Monoclinic Co4GeSi3 from first principles

Co4GeSi3 was modelled from Ni4GeSi3 (Pm; itself made from NiSi by substitution) by replacing Ni by Co.

Method
Structure relaxed by PBEsol in the program VASP. Also run on that structure: r2SCAN+rVV10 (our DFT code). Relaxed separately: the machine-learned potential PET-OMat-S.

Computing times, on virtual CPUs of a shared Intel Xeon (Granite Rapids) server
Method | k-points | One run
PBEsol (VASP) | 8×12×7 | not given
r2SCAN+rVV10 (our DFT code) | 8×12×7 | 2.1 min on 8 CPUs
PET-OMat-S | n/a | under 1 s on 1 CPU
One run is the wall time to compute the 8-atom cell from scratch, at fixed geometry with those k-points, plus any analysis of its bands, orbitals and charges, which differs between methods.

The cell's proportions changed by 24% as it relaxed. The density of states is a broadened average over interpolated bands, and can be 20% or more from the value at the Fermi level itself. The spins were started parallel, and another order may lie lower.

Structure
The crystal is monoclinic (Pm). Its primitive cell in POSCAR format:
Co4GeSi3
1.0
0 5.3129 -0.0081
2.9291 0 0
0 0.0004 -5.9803
Si Co Ge
3 4 1
Direct
0.8063 0.5 0.4373
0.3104 0.5 0.0597
0.6882 0 0.9406
0.5077 0 0.2967
0.5026 0.5 0.7018
0.0021 0 0.1951
0.9915 0.5 0.8086
0.1914 0 0.5603

Stability
At 0 K, PET-OMat-S finds no imaginary vibration in a supercell of 32 atoms.

Properties
Property | PBEsol | PET-OMat-S | r2SCAN+rVV10
Formation energy (eV/atom) | −0.528 | −0.422 | n/a
Spin moment per atom (μB) | 0.07 | n/a | 0.23
Volume per atom (Å³) | 11.63 | 12.12 | n/a
Bulk modulus (GPa) | n/a | 175 | n/a
Density of states at E_F (states/eV per atom) | 0.60 | n/a | 0.26

It has no band gap in PBEsol, and the states at the Fermi level are mainly Co d. PBEsol in our DFT code has no result, as its electronic state failed the program's own checks. PBE in our DFT code has no result, as it didn't converge within the allowed steps.